Relaxed structures: Ba4HfO6

A uniaxial stress strained Ba4HfO6 along [0001]. Positive strain is tensile. Indices refer to the conventional cell of the ordered crystal (R-3c). The atoms and the rest of the lattice relaxed, so that the only stress is the imposed one.

Ba4HfO6 (R-3c), relaxed in PBEsol (Quantum ESPRESSO):
{"group": "R-3c", "cell": {"a": 10.322, "c": 12.846}, "sites": [["Ba", "6a", 0, 0, 0.25], ["Ba", "18e", 0, 0.3614, 0.75], ["Hf", "6b", 0, 0, 0], ["O", "36f", 0.0224, 0.1767, 0.9041]]}

Ba4HfO6 (R-3c), +0.5% uniaxial strain along [0001], relaxed in PBEsol (Quantum ESPRESSO):
{"group": "R-3c", "cell": {"a": 10.309, "c": 12.91}, "sites": [["Ba", "6a", 0, 0, 0.25], ["Ba", "18e", 0, 0.3617, 0.75], ["Hf", "6b", 0, 0, 0], ["O", "36f", 0.0223, 0.1767, 0.9042]]}

Ba4HfO6 (R-3c), +1% uniaxial strain along [0001], relaxed in PBEsol (Quantum ESPRESSO):
{"group": "R-3c", "cell": {"a": 10.297, "c": 12.974}, "sites": [["Ba", "6a", 0, 0, 0.25], ["Ba", "18e", 0, 0.3621, 0.75], ["Hf", "6b", 0, 0, 0], ["O", "36f", 0.0223, 0.1766, 0.9043]]}

Ba4HfO6 (R-3c), +1.5% uniaxial strain along [0001], relaxed in PBEsol (Quantum ESPRESSO):
{"group": "R-3c", "cell": {"a": 10.284, "c": 13.038}, "sites": [["Ba", "6a", 0, 0, 0.25], ["Ba", "18e", 0, 0.3625, 0.75], ["Hf", "6b", 0, 0, 0], ["O", "36f", 0.0222, 0.1765, 0.9045]]}

Ba4HfO6 (R-3c), +1.5% uniaxial strain along [0001], other dimensions held, relaxed in PBEsol (Quantum ESPRESSO):
{"group": "R-3c", "cell": {"a": 10.322, "c": 13.038}, "sites": [["Ba", "6a", 0, 0, 0.25], ["Ba", "18e", 0, 0.3627, 0.75], ["Hf", "6b", 0, 0, 0], ["O", "36f", 0.0224, 0.1762, 0.9045]]}
